Relaxed structures: Ba3Nb2O8

In Ba3Nb2O8, one Nb atom in 4 was replaced by Se, Rh or Ce. All runs used one cell of 26 atoms, in which the atoms and the lattice relaxed.

Ba3Nb2O8 (R-3m), relaxed in HSE12:
{"group": "R-3m", "cell": {"a": 6.081, "c": 21.172}, "sites": [["Ba", "3a", 0, 0, 0], ["Ba", "6c", 0, 0, 0.1986], ["Nb", "6c", 0, 0, 0.4054], ["O", "6c", 0, 0, 0.3195], ["O", "18h", 0.0035, 0.5018, 0.2326]]}

Se substituting for Nb in Ba3Nb2O8 (R-3m), 1 in 4, spin-polarized, relaxed in PBEsol:
26
Lattice="2.9986 -5.1937 0 -2.9986 -5.1937 0 -2.9986 1.7312 -14.0524" pbc="T T T"
O -2.999 -1.731 -13.769
Nb -2.999 -5.194 -12.502
O -2.999 -6.94 -11.888
O -4.511 -4.32 -11.888
O -1.486 -4.32 -11.888
Ba -2.999 -1.731 -11.241
Ba 0 -3.462 -9.791
O -1.482 -6.069 -9.185
O -2.999 -3.443 -9.185
O -1.516 -0.875 -9.185
Nb -2.999 -5.194 -8.582
O 0 -3.462 -7.095
Ba -2.999 -1.731 -7.052
O -2.999 -5.194 -6.768
Se 0 -3.462 -5.38
O -1.468 -7.773 -4.954
O 0 -5.229 -4.954
O -1.53 -2.579 -4.954
Ba -2.999 -5.194 -4.26
Ba 0 -6.925 -2.821
O -1.513 -4.336 -2.157
O 1.513 -4.336 -2.157
O 0 -1.715 -2.157
Nb 0 -3.462 -1.551
O 0 -6.925 -0.285
Ba -2.999 -5.194 -0.007

Se substituting for Nb in Ba3Nb2O8 (R-3m), 1 in 4, spin-polarized, relaxed in r2SCAN:
26
Lattice="3.0324 -5.2523 0 -3.0324 -5.2523 0 -3.0324 1.7508 -14.1112" pbc="T T T"
O -3.032 -1.751 -13.847
Nb -3.032 -5.252 -12.557
O -3.032 -7.002 -11.942
O -4.548 -4.378 -11.942
O -1.517 -4.378 -11.942
Ba -3.032 -1.751 -11.294
Ba 0 -3.502 -9.813
O -1.512 -6.13 -9.22
O -3.032 -3.497 -9.22
O -1.52 -0.878 -9.22
Nb -3.032 -5.252 -8.622
Ba -3.032 -1.751 -7.075
O 0 -3.502 -7.03
O -3.032 -5.252 -6.81
Se 0 -3.502 -5.336
O -1.497 -7.868 -5.001
O 0 -5.274 -5.001
O -1.535 -2.615 -5.001
Ba -3.032 -5.252 -4.29
Ba 0 -7.003 -2.848
O -1.517 -4.377 -2.172
O 1.517 -4.377 -2.172
O 0 -1.75 -2.172
Nb 0 -3.502 -1.571
O 0 -7.003 -0.283
Ba -3.032 -5.252 -0.012

Rh substituting for Nb in Ba3Nb2O8 (R-3m), 1 in 4, relaxed in PBEsol:
26
Lattice="2.9796 -5.1608 0 -2.9796 -5.1608 0 -2.9796 1.7203 -14.1623" pbc="T T T"
O -2.98 -1.72 -13.866
Nb -2.98 -5.161 -12.626
O -2.98 -6.898 -11.997
O -4.484 -4.292 -11.997
O -1.475 -4.292 -11.997
Ba -2.98 -1.72 -11.326
Ba 0 -3.441 -9.915
O -1.469 -6.033 -9.24
O -2.98 -3.416 -9.24
O -1.511 -0.872 -9.24
Nb -2.98 -5.161 -8.627
O 0 -3.441 -7.378
Ba 0 -6.881 -7.077
O -2.98 -5.161 -6.8
Rh 0 -3.441 -5.571
O -1.491 -7.742 -4.907
O 0 -5.16 -4.907
O -1.489 -2.581 -4.907
Ba -2.98 -5.161 -4.269
Ba 0 -6.881 -2.829
O -1.51 -4.312 -2.152
O 1.51 -4.312 -2.152
O 0 -1.697 -2.152
Nb 0 -3.441 -1.542
O 0 -6.881 -0.303
Ba -2.98 -5.161 -0.014

Rh substituting for Nb in Ba3Nb2O8 (R-3m), 1 in 4, relaxed in r2SCAN:
26
Lattice="3.0067 -5.2077 0 -3.0067 -5.2077 0 -3.0067 1.7359 -14.2937" pbc="T T T"
O -3.007 -1.736 -14.008
Nb -3.007 -5.208 -12.743
O -3.007 -6.947 -12.113
O -4.513 -4.338 -12.113
O -1.5 -4.338 -12.113
Ba -3.007 -1.736 -11.435
Ba 0 -3.472 -10.004
O -1.495 -6.08 -9.323
O -3.007 -3.462 -9.323
O -1.512 -0.873 -9.323
Nb -3.007 -5.208 -8.705
O 0 -3.472 -7.428
Ba 0 -6.944 -7.144
O -3.007 -5.208 -6.876
Rh 0 -3.472 -5.617
O -1.514 -7.818 -4.961
O 0 -5.195 -4.961
O -1.493 -2.61 -4.961
Ba -3.007 -5.208 -4.314
Ba 0 -6.944 -2.847
O -1.511 -4.344 -2.168
O 1.511 -4.344 -2.168
O 0 -1.727 -2.168
Nb 0 -3.472 -1.555
O 0 -6.944 -0.291
Ba -3.007 -5.208 -0.012

Rh substituting for Nb in Ba3Nb2O8 (R-3m), 1 in 4, relaxed in HSE06:
26
Lattice="3.0239 -5.2375 0 -3.0239 -5.2375 0 -3.0239 1.7458 -14.1793" pbc="T T T"
O -3.024 -1.746 -13.893
Nb -3.024 -5.238 -12.644
O -3.024 -6.972 -12.026
O -4.526 -4.37 -12.026
O -1.522 -4.37 -12.026
Ba -3.024 -1.746 -11.332
Ba 0 -3.492 -9.931
O -1.517 -6.108 -9.239
O -3.024 -3.497 -9.239
O -1.507 -0.87 -9.239
Nb -3.024 -5.238 -8.632
O 0 -3.492 -7.363
Ba -3.024 -1.746 -7.095
O -3.024 -5.238 -6.817
Rh 0 -3.492 -5.568
O -1.538 -7.872 -4.937
O 0 -5.207 -4.937
O -1.485 -2.634 -4.937
Ba -3.024 -5.238 -4.268
Ba 0 -6.983 -2.835
O -1.507 -4.362 -2.14
O 1.507 -4.362 -2.14
O 0 -1.752 -2.14
Nb 0 -3.492 -1.538
O 0 -6.983 -0.291
Ba -3.024 -5.238 -0.011

Rh substituting for Nb in Ba3Nb2O8 (R-3m), 1 in 4, relaxed in HSE12:
26
Lattice="3.0167 -5.2251 0 -3.0167 -5.2251 0 -3.0167 1.7417 -14.1593" pbc="T T T"
O -3.017 -1.742 -13.875
Nb -3.017 -5.225 -12.626
O -3.017 -6.955 -12.008
O -4.515 -4.36 -12.008
O -1.518 -4.36 -12.008
Ba -3.017 -1.742 -11.314
Ba 0 -3.483 -9.917
O -1.513 -6.093 -9.226
O -3.017 -3.489 -9.226
O -1.503 -0.868 -9.226
Nb -3.017 -5.225 -8.619
O 0 -3.483 -7.349
Ba -3.017 -1.742 -7.084
O -3.017 -5.225 -6.808
Rh 0 -3.483 -5.561
O -1.537 -7.854 -4.93
O 0 -5.192 -4.93
O -1.48 -2.629 -4.93
Ba -3.017 -5.225 -4.26
Ba 0 -6.967 -2.834
O -1.503 -4.351 -2.138
O 1.503 -4.351 -2.138
O 0 -1.748 -2.138
Nb 0 -3.483 -1.537
O 0 -6.967 -0.29
Ba -3.017 -5.225 -0.01

Ce substituting for Nb in Ba3Nb2O8 (R-3m), 1 in 4, spin-polarized, relaxed in PBEsol:
26
Lattice="3.0262 -5.2415 0 -3.0262 -5.2415 0 -3.0262 1.7472 -14.2707" pbc="T T T"
Ba 0 -3.494 -14.269
O -3.026 -1.747 -13.951
Nb -3.026 -5.242 -12.716
O -3.026 -6.996 -12.119
O -4.545 -4.364 -12.119
O -1.507 -4.364 -12.119
Ba -3.026 -1.747 -11.4
Ba 0 -3.494 -10.112
O -1.517 -6.113 -9.312
O -3.026 -3.499 -9.312
O -1.509 -0.871 -9.312
Nb -3.026 -5.242 -8.684
O 0 -3.494 -7.679
Ba -3.026 -1.747 -7.203
O -3.026 -5.242 -6.831
Ce 0 -3.494 -5.669
O -1.386 -7.789 -4.883
O 0 -5.389 -4.883
O -1.641 -2.547 -4.883
Ba -3.026 -5.242 -4.203
Ba 0 -6.989 -2.811
O -1.514 -4.368 -2.133
O 1.514 -4.368 -2.133
O 0 -1.746 -2.133
Nb 0 -3.494 -1.517
O 0 -6.989 -0.269

Ce substituting for Nb in Ba3Nb2O8 (R-3m), 1 in 4, spin-polarized, relaxed in r2SCAN:
26
Lattice="3.0415 -5.2681 0 -3.0415 -5.2681 0 -3.0415 1.756 -14.4699" pbc="T T T"
O -3.042 -1.756 -14.157
Nb -3.042 -5.268 -12.904
O -3.042 -7.018 -12.292
O -4.557 -4.393 -12.292
O -1.526 -4.393 -12.292
Ba -3.042 -1.756 -11.58
Ba 0 -3.512 -10.273
O -1.531 -6.14 -9.436
O -3.042 -3.524 -9.436
O -1.51 -0.872 -9.436
Nb -3.042 -5.268 -8.808
O 0 -3.512 -7.829
Ba -3.042 -1.756 -7.318
O -3.042 -5.268 -6.95
Ce 0 -3.512 -5.813
O -1.445 -7.858 -4.916
O 0 -5.356 -4.916
O -1.596 -2.59 -4.916
Ba -3.042 -5.268 -4.251
Ba 0 -7.024 -2.84
O -1.515 -4.387 -2.14
O 1.515 -4.387 -2.14
O 0 -1.762 -2.14
Nb 0 -3.512 -1.53
O 0 -7.024 -0.259
Ba -3.042 -5.268 -0.008
